Relaxed structures: CdO

Superlattices of CdO and CaO were built with (001) interfaces. Each has n planes of Cd and then n of Ca, and n was varied. Each stands free: its atoms and lattice relaxed, so the two kinds of layer share one in-plane lattice. The two pure crystals are given unstrained, in the same structure.

CdO (Fm-3m), relaxed in PBEsol+D3(BJ) (GPAW):
{"group": "Fm-3m", "cell": {"a": 4.652}, "sites": [["Cd", "4a", 0, 0, 0], ["O", "4b", 0, 0, 0.5]]}

CaCdO2 (P4/mmm), 1 + 1 superlattice, relaxed in r2SCAN (our DFT code):
{"group": "P4/mmm", "cell": {"a": 3.358, "c": 4.737}, "sites": [["Ca", "1a", 0, 0, 0], ["Cd", "1d", 0.5, 0.5, 0.5], ["O", "1b", 0, 0, 0.5], ["O", "1c", 0.5, 0.5, 0]]}

CaCdO2 (P4/mmm), 1 + 1 superlattice, relaxed in PBEsol (our DFT code):
{"group": "P4/mmm", "cell": {"a": 3.343, "c": 4.716}, "sites": [["Ca", "1a", 0, 0, 0], ["Cd", "1d", 0.5, 0.5, 0.5], ["O", "1b", 0, 0, 0.5], ["O", "1c", 0.5, 0.5, 0]]}

CaCdO2 (P4/mmm), 1 + 1 superlattice, relaxed in PBEsol+D3(BJ) (GPAW):
{"group": "P4/mmm", "cell": {"a": 3.316, "c": 4.678}, "sites": [["Ca", "1a", 0, 0, 0], ["Cd", "1d", 0.5, 0.5, 0.5], ["O", "1b", 0, 0, 0.5], ["O", "1c", 0.5, 0.5, 0]]}

CaCdO2 (P4/nmm), 2 + 2 superlattice, relaxed in r2SCAN (our DFT code):
{"group": "P4/nmm", "origin": 2, "cell": {"a": 3.369, "c": 9.422}, "sites": [["Ca", "2c", 0.25, 0.25, 0.1299], ["Cd", "2c", 0.25, 0.25, 0.6231], ["O", "2c", 0.25, 0.25, 0.3781], ["O", "2c", 0.25, 0.25, 0.8753]]}

CaCdO2 (P4/nmm), 2 + 2 superlattice, relaxed in PBEsol (our DFT code):
{"group": "P4/nmm", "origin": 2, "cell": {"a": 3.356, "c": 9.367}, "sites": [["Ca", "2c", 0.25, 0.25, 0.1302], ["Cd", "2c", 0.25, 0.25, 0.6236], ["O", "2c", 0.25, 0.25, 0.3783], ["O", "2c", 0.25, 0.25, 0.8761]]}

CaCdO2 (P4/mmm), 3 + 3 superlattice, relaxed in r2SCAN (our DFT code):
{"group": "P4/mmm", "cell": {"a": 3.367, "c": 14.161}, "sites": [["Ca", "1c", 0.5, 0.5, 0], ["Ca", "2g", 0, 0, 0.1712], ["Cd", "1b", 0, 0, 0.5], ["Cd", "2h", 0.5, 0.5, 0.3362], ["O", "1a", 0, 0, 0], ["O", "1d", 0.5, 0.5, 0.5], ["O", "2g", 0, 0, 0.3364], ["O", "2h", 0.5, 0.5, 0.1682]]}

CaCdO2 (P4/mmm), 3 + 3 superlattice, relaxed in PBEsol (our DFT code):
{"group": "P4/mmm", "cell": {"a": 3.353, "c": 14.089}, "sites": [["Ca", "1c", 0.5, 0.5, 0], ["Ca", "2g", 0, 0, 0.1711], ["Cd", "1b", 0, 0, 0.5], ["Cd", "2h", 0.5, 0.5, 0.3358], ["O", "1a", 0, 0, 0], ["O", "1d", 0.5, 0.5, 0.5], ["O", "2g", 0, 0, 0.3362], ["O", "2h", 0.5, 0.5, 0.1676]]}

CaCdO2 (P4/nmm), 4 + 4 superlattice, relaxed in r2SCAN (our DFT code):
{"group": "P4/nmm", "origin": 2, "cell": {"a": 3.367, "c": 18.895}, "sites": [["Ca", "2c", 0.25, 0.25, 0.192], ["Ca", "2c", 0.25, 0.25, 0.9365], ["Cd", "2c", 0.25, 0.25, 0.4386], ["Cd", "2c", 0.25, 0.25, 0.6844], ["O", "2c", 0.25, 0.25, 0.0638], ["O", "2c", 0.25, 0.25, 0.3159], ["O", "2c", 0.25, 0.25, 0.5617], ["O", "2c", 0.25, 0.25, 0.8103]]}

CaCdO2 (P4/nmm), 4 + 4 superlattice, relaxed in PBEsol (our DFT code):
{"group": "P4/nmm", "origin": 2, "cell": {"a": 3.352, "c": 18.799}, "sites": [["Ca", "2c", 0.25, 0.25, 0.1919], ["Ca", "2c", 0.25, 0.25, 0.9366], ["Cd", "2c", 0.25, 0.25, 0.4385], ["Cd", "2c", 0.25, 0.25, 0.6848], ["O", "2c", 0.25, 0.25, 0.0637], ["O", "2c", 0.25, 0.25, 0.3156], ["O", "2c", 0.25, 0.25, 0.5619], ["O", "2c", 0.25, 0.25, 0.8109]]}

CaO (Fm-3m), relaxed in r2SCAN (our DFT code):
{"group": "Fm-3m", "cell": {"a": 4.795}, "sites": [["Ca", "4a", 0, 0, 0], ["O", "4b", 0, 0, 0.5]]}

CaO (Fm-3m), relaxed in PBEsol+D3(BJ) (GPAW):
{"group": "Fm-3m", "cell": {"a": 4.732}, "sites": [["Ca", "4a", 0, 0, 0], ["O", "4b", 0, 0, 0.5]]}
